Relaxed structures: RhCo

In RhCo, every Rh atom was replaced by Cu, Ru or Ir. Each began in the structure of RhCo, and the atoms and the lattice relaxed within its symmetry.

CuCo (R-3m), held on the lattice of RhCo, spin-polarized, relaxed in PBEsol (VASP):
{"group": "R-3m", "cell": {"a": 2.605, "c": 12.486}, "sites": [["Co", "3b", 0, 0, 0.5], ["Cu", "3a", 0, 0, 0]]}
